Relaxed structures: CdSnSTe

The Sn and Cd atoms of CdSnSTe were arranged in different patterns on the sites that they share. All patterns used one cell of 16 atoms with 8 of these sites, and the atoms and the lattice relaxed.

CdSnSTe (Pm), relaxed in PBEsol (GPAW):
{"group": "Pm", "cell": {"a": 7.124, "b": 4.133, "c": 7.362, "beta": 108.15}, "sites": [["Cd", "1b", 0.2701, 0.5, 0.0502], ["Cd", "1b", 0.7732, 0.5, 0.538], ["S", "1a", 0.4779, 0, 0.2228], ["S", "1b", 0.4995, 0.5, 0.694], ["Sn", "1a", 0.2801, 0, 0.4972], ["Sn", "1a", 0.7099, 0, 0.9835], ["Te", "1a", 0.0319, 0, 0.7718], ["Te", "1b", 0.9573, 0.5, 0.2424]]}

CdSnSTe (R3m), relaxed in PBEsol (GPAW):
{"group": "R3m", "cell": {"a": 8.319, "c": 20.112}, "sites": [["Cd", "3a", 0, 0, 0.7621], ["Cd", "9b", 0.1673, 0.3345, 0.5709], ["S", "3a", 0, 0, 0.5068], ["S", "9b", 0.0233, 0.5117, 0.5026], ["Sn", "3a", 0, 0, 0.2453], ["Sn", "9b", 0.1673, 0.3345, 0.0907], ["Te", "3a", 0, 0, 0.9979], ["Te", "9b", 0.1726, 0.3451, 0.3317]]}
